Relaxed structures: FePO4

The crystal structure of FePO4 was changed from P3121 to P6422 or Cmcm. The composition was held, and the atoms and the lattice relaxed within each structure's symmetry.

FePO4 (P3121), spin-polarized, not the ground state, relaxed in r2SCAN (VASP):
{"group": "P3_121", "cell": {"a": 5.045, "c": 11.261}, "sites": [["Fe", "3a", 0, 0.4569, "2/3"], ["O", "6c", 0.0983, 0.6809, 0.2708], ["O", "6c", 0.1456, 0.7359, 0.7924], ["P", "3b", 0, 0.4552, "1/6"]]}

FePO4 (P6422), spin-polarized, not the ground state, unstable to distortion according to a learned potential, relaxed in r2SCAN (VASP):
{"group": "P6_422", "cell": {"a": 5.317, "c": 11.71}, "sites": [["Fe", "3d", 0, 0.5, "5/6"], ["O", "12k", 0.1868, 0.4228, 0.2586], ["P", "3c", 0, 0.5, "1/3"]]}

FePO4 (P6422), spin-polarized, not the ground state, unstable to distortion according to a learned potential, relaxed in PBEsol (VASP):
{"group": "P6_422", "cell": {"a": 5.336, "c": 11.727}, "sites": [["Fe", "3d", 0, 0.5, "5/6"], ["O", "12k", 0.1872, 0.4221, 0.2581], ["P", "3c", 0, 0.5, "1/3"]]}

FePO4 (Cmcm), spin-polarized, relaxed in r2SCAN (VASP):
{"group": "Cmcm", "cell": {"a": 5.242, "b": 7.805, "c": 6.317}, "sites": [["Fe", "4a", 0, 0, 0], ["O", "8f", 0, 0.2413, 0.0507], ["O", "8g", 0.2415, 0.4661, 0.25], ["P", "4c", 0, 0.3493, 0.25]]}
